Relaxed structures: Zn2Si

In Zn2Si, every Si atom was replaced by Ge or Sn. Each began in the structure of Zn2Si, and the atoms and the lattice relaxed within its symmetry.

Zn2Si (Fm-3m), relaxed in MS-B86bl (VASP):
{"group": "Fm-3m", "cell": {"a": 5.866}, "sites": [["Si", "4a", 0, 0, 0], ["Zn", "8c", 0.25, 0.25, 0.25]]}

Zn2Ge (Fm-3m), unstable to distortion according to a learned potential, relaxed in LDA (our DFT code):
{"group": "Fm-3m", "cell": {"a": 5.864}, "sites": [["Ge", "4a", 0, 0, 0], ["Zn", "8c", 0.25, 0.25, 0.25]]}

Zn2Ge (Fm-3m), unstable to distortion according to a learned potential, relaxed in MS-B86bl (VASP):
{"group": "Fm-3m", "cell": {"a": 5.987}, "sites": [["Ge", "4a", 0, 0, 0], ["Zn", "8c", 0.25, 0.25, 0.25]]}

Zn2Ge (Fm-3m), unstable to distortion according to a learned potential, relaxed in HSE06 (our DFT code):
{"group": "Fm-3m", "cell": {"a": 6.023}, "sites": [["Ge", "4a", 0, 0, 0], ["Zn", "8c", 0.25, 0.25, 0.25]]}

Zn2Sn (Fm-3m), unstable to distortion according to a learned potential, relaxed in PBEsol (GPAW):
{"group": "Fm-3m", "cell": {"a": 6.31}, "sites": [["Sn", "4a", 0, 0, 0], ["Zn", "8c", 0.25, 0.25, 0.25]]}

Zn2Sn (Fm-3m), unstable to distortion according to a learned potential, relaxed in LDA (our DFT code):
{"group": "Fm-3m", "cell": {"a": 6.238}, "sites": [["Sn", "4a", 0, 0, 0], ["Zn", "8c", 0.25, 0.25, 0.25]]}

Zn2Sn (Fm-3m), unstable to distortion according to a learned potential, relaxed in MS-B86bl (VASP):
{"group": "Fm-3m", "cell": {"a": 6.373}, "sites": [["Sn", "4a", 0, 0, 0], ["Zn", "8c", 0.25, 0.25, 0.25]]}

Zn2Sn (Fm-3m), unstable to distortion according to a learned potential, relaxed in HSE06 (our DFT code):
{"group": "Fm-3m", "cell": {"a": 6.412}, "sites": [["Sn", "4a", 0, 0, 0], ["Zn", "8c", 0.25, 0.25, 0.25]]}

Zn2Sn (Fm-3m), unstable to distortion according to a learned potential, relaxed in WC (SIESTA):
{"group": "Fm-3m", "cell": {"a": 6.334}, "sites": [["Sn", "4a", 0, 0, 0], ["Zn", "8c", 0.25, 0.25, 0.25]]}

Zn2Ge (Fm-3m), held on the lattice of Zn2Si, relaxed in r2SCAN (our DFT code):
{"group": "Fm-3m", "cell": {"a": 5.84}, "sites": [["Ge", "4a", 0, 0, 0], ["Zn", "8c", 0.25, 0.25, 0.25]]}

Zn2Ge (Fm-3m), held on the lattice of Zn2Si, relaxed in PBEsol (GPAW):
{"group": "Fm-3m", "cell": {"a": 5.817}, "sites": [["Ge", "4a", 0, 0, 0], ["Zn", "8c", 0.25, 0.25, 0.25]]}

Zn2Ge (Fm-3m), held on the lattice of Zn2Si, relaxed in LDA (our DFT code):
{"group": "Fm-3m", "cell": {"a": 5.748}, "sites": [["Ge", "4a", 0, 0, 0], ["Zn", "8c", 0.25, 0.25, 0.25]]}

Zn2Ge (Fm-3m), held on the lattice of Zn2Si, relaxed in MS-B86bl (VASP):
{"group": "Fm-3m", "cell": {"a": 5.866}, "sites": [["Ge", "4a", 0, 0, 0], ["Zn", "8c", 0.25, 0.25, 0.25]]}

Zn2Ge (Fm-3m), held on the lattice of Zn2Si, relaxed in HSE06 (our DFT code):
{"group": "Fm-3m", "cell": {"a": 5.908}, "sites": [["Ge", "4a", 0, 0, 0], ["Zn", "8c", 0.25, 0.25, 0.25]]}

Zn2Ge (Fm-3m), held on the lattice of Zn2Si, relaxed in WC (SIESTA):
{"group": "Fm-3m", "cell": {"a": 5.822}, "sites": [["Ge", "4a", 0, 0, 0], ["Zn", "8c", 0.25, 0.25, 0.25]]}
